Relaxed structures: Cd6BeS3Te4

Hydrostatic pressure was applied to Cd6BeS3Te4. The atoms and the lattice relaxed at each pressure.

Cd6BeS3Te4 (R3m), relaxed in HSE06 (VASP):
{"group": "R3m", "cell": {"a": 4.33, "c": 75.118}, "sites": [["Be", "3a", 0, 0, 0.1443], ["Cd", "3a", 0, 0, 0.2792], ["Cd", "3a", 0, 0, 0.4296], ["Cd", "3a", 0, 0, 0.5688], ["Cd", "3a", 0, 0, 0.7191], ["Cd", "3a", 0, 0, 0.858], ["Cd", "3a", 0, 0, 0.999], ["S", "3a", 0, 0, 0.2455], ["S", "3a", 0, 0, 0.3959], ["S", "3a", 0, 0, 0.5349], ["Te", "3a", 0, 0, 0.112], ["Te", "3a", 0, 0, 0.6815], ["Te", "3a", 0, 0, 0.8202], ["Te", "3a", 0, 0, 0.9617]]}

Cd6BeS3Te4 (R3m), at 2 GPa, relaxed in HSE06 (VASP):
{"group": "R3m", "cell": {"a": 4.271, "c": 74.349}, "sites": [["Be", "3a", 0, 0, 0.1445], ["Cd", "3a", 0, 0, 0.279], ["Cd", "3a", 0, 0, 0.4296], ["Cd", "3a", 0, 0, 0.5687], ["Cd", "3a", 0, 0, 0.7192], ["Cd", "3a", 0, 0, 0.858], ["Cd", "3a", 0, 0, 0.9989], ["S", "3a", 0, 0, 0.2453], ["S", "3a", 0, 0, 0.3959], ["S", "3a", 0, 0, 0.5348], ["Te", "3a", 0, 0, 0.1122], ["Te", "3a", 0, 0, 0.6817], ["Te", "3a", 0, 0, 0.8203], ["Te", "3a", 0, 0, 0.9618]]}

Cd6BeS3Te4 (R3m), at 2 GPa, relaxed in PBEsol (VASP):
{"group": "R3m", "cell": {"a": 4.234, "c": 73.629}, "sites": [["Be", "3a", 0, 0, 0.1448], ["Cd", "3a", 0, 0, 0.2788], ["Cd", "3a", 0, 0, 0.4295], ["Cd", "3a", 0, 0, 0.5688], ["Cd", "3a", 0, 0, 0.7193], ["Cd", "3a", 0, 0, 0.8582], ["Cd", "3a", 0, 0, 0.9988], ["S", "3a", 0, 0, 0.2451], ["S", "3a", 0, 0, 0.3958], ["S", "3a", 0, 0, 0.5348], ["Te", "3a", 0, 0, 0.1123], ["Te", "3a", 0, 0, 0.6817], ["Te", "3a", 0, 0, 0.8204], ["Te", "3a", 0, 0, 0.9617]]}

Cd6BeS3Te4 (R3m), at 2 GPa, relaxed in r2SCAN (VASP):
{"group": "R3m", "cell": {"a": 4.275, "c": 74.278}, "sites": [["Be", "3a", 0, 0, 0.1446], ["Cd", "3a", 0, 0, 0.2789], ["Cd", "3a", 0, 0, 0.4295], ["Cd", "3a", 0, 0, 0.5688], ["Cd", "3a", 0, 0, 0.7192], ["Cd", "3a", 0, 0, 0.8582], ["Cd", "3a", 0, 0, 0.9989], ["S", "3a", 0, 0, 0.2452], ["S", "3a", 0, 0, 0.3958], ["S", "3a", 0, 0, 0.5349], ["Te", "3a", 0, 0, 0.1121], ["Te", "3a", 0, 0, 0.6817], ["Te", "3a", 0, 0, 0.8204], ["Te", "3a", 0, 0, 0.9617]]}

Cd6BeS3Te4 (R3m), at 4 GPa, relaxed in HSE06 (VASP):
{"group": "R3m", "cell": {"a": 4.22, "c": 73.712}, "sites": [["Be", "3a", 0, 0, 0.8553], ["Cd", "3a", 0, 0, 0.0012], ["Cd", "3a", 0, 0, 0.1421], ["Cd", "3a", 0, 0, 0.2807], ["Cd", "3a", 0, 0, 0.4313], ["Cd", "3a", 0, 0, 0.5704], ["Cd", "3a", 0, 0, 0.7212], ["S", "3a", 0, 0, 0.4653], ["S", "3a", 0, 0, 0.6041], ["S", "3a", 0, 0, 0.7548], ["Te", "3a", 0, 0, 0.0382], ["Te", "3a", 0, 0, 0.1797], ["Te", "3a", 0, 0, 0.3182], ["Te", "3a", 0, 0, 0.8876]]}

Cd6BeS3Te4 (R3m), at 4 GPa, relaxed in PBEsol (VASP):
{"group": "R3m", "cell": {"a": 4.185, "c": 73.017}, "sites": [["Be", "3a", 0, 0, 0.855], ["Cd", "3a", 0, 0, 0.0013], ["Cd", "3a", 0, 0, 0.1419], ["Cd", "3a", 0, 0, 0.2806], ["Cd", "3a", 0, 0, 0.4313], ["Cd", "3a", 0, 0, 0.5705], ["Cd", "3a", 0, 0, 0.7214], ["S", "3a", 0, 0, 0.4653], ["S", "3a", 0, 0, 0.6042], ["S", "3a", 0, 0, 0.755], ["Te", "3a", 0, 0, 0.0383], ["Te", "3a", 0, 0, 0.1796], ["Te", "3a", 0, 0, 0.3181], ["Te", "3a", 0, 0, 0.8875]]}

Cd6BeS3Te4 (R3m), at 4 GPa, relaxed in r2SCAN (VASP):
{"group": "R3m", "cell": {"a": 4.224, "c": 73.642}, "sites": [["Be", "3a", 0, 0, 0.8552], ["Cd", "3a", 0, 0, 0.0012], ["Cd", "3a", 0, 0, 0.1418], ["Cd", "3a", 0, 0, 0.2807], ["Cd", "3a", 0, 0, 0.4312], ["Cd", "3a", 0, 0, 0.5705], ["Cd", "3a", 0, 0, 0.7213], ["S", "3a", 0, 0, 0.4652], ["S", "3a", 0, 0, 0.6042], ["S", "3a", 0, 0, 0.755], ["Te", "3a", 0, 0, 0.0383], ["Te", "3a", 0, 0, 0.1795], ["Te", "3a", 0, 0, 0.3182], ["Te", "3a", 0, 0, 0.8877]]}

Cd6BeS3Te4 (R3m), at 8 GPa, relaxed in HSE06 (VASP):
{"group": "R3m", "cell": {"a": 4.134, "c": 72.731}, "sites": [["Be", "3a", 0, 0, 0.8549], ["Cd", "3a", 0, 0, 0.0013], ["Cd", "3a", 0, 0, 0.1422], ["Cd", "3a", 0, 0, 0.2806], ["Cd", "3a", 0, 0, 0.4315], ["Cd", "3a", 0, 0, 0.5705], ["Cd", "3a", 0, 0, 0.7216], ["S", "3a", 0, 0, 0.4654], ["S", "3a", 0, 0, 0.604], ["S", "3a", 0, 0, 0.7551], ["Te", "3a", 0, 0, 0.0381], ["Te", "3a", 0, 0, 0.1797], ["Te", "3a", 0, 0, 0.3179], ["Te", "3a", 0, 0, 0.8872]]}

Cd6BeS3Te4 (R3m), at 8 GPa, relaxed in PBEsol (VASP):
{"group": "R3m", "cell": {"a": 4.102, "c": 72.07}, "sites": [["Be", "3a", 0, 0, 0.8547], ["Cd", "3a", 0, 0, 0.0014], ["Cd", "3a", 0, 0, 0.142], ["Cd", "3a", 0, 0, 0.2805], ["Cd", "3a", 0, 0, 0.4315], ["Cd", "3a", 0, 0, 0.5706], ["Cd", "3a", 0, 0, 0.7218], ["S", "3a", 0, 0, 0.4654], ["S", "3a", 0, 0, 0.6041], ["S", "3a", 0, 0, 0.7553], ["Te", "3a", 0, 0, 0.0382], ["Te", "3a", 0, 0, 0.1796], ["Te", "3a", 0, 0, 0.3178], ["Te", "3a", 0, 0, 0.8871]]}

Cd6BeS3Te4 (R3m), at 8 GPa, relaxed in r2SCAN (VASP):
{"group": "R3m", "cell": {"a": 4.14, "c": 72.649}, "sites": [["Be", "3a", 0, 0, 0.1451], ["Cd", "3a", 0, 0, 0.2783], ["Cd", "3a", 0, 0, 0.4294], ["Cd", "3a", 0, 0, 0.5686], ["Cd", "3a", 0, 0, 0.7194], ["Cd", "3a", 0, 0, 0.858], ["Cd", "3a", 0, 0, 0.9986], ["S", "3a", 0, 0, 0.2448], ["S", "3a", 0, 0, 0.3959], ["S", "3a", 0, 0, 0.5347], ["Te", "3a", 0, 0, 0.1127], ["Te", "3a", 0, 0, 0.6821], ["Te", "3a", 0, 0, 0.8205], ["Te", "3a", 0, 0, 0.9618]]}
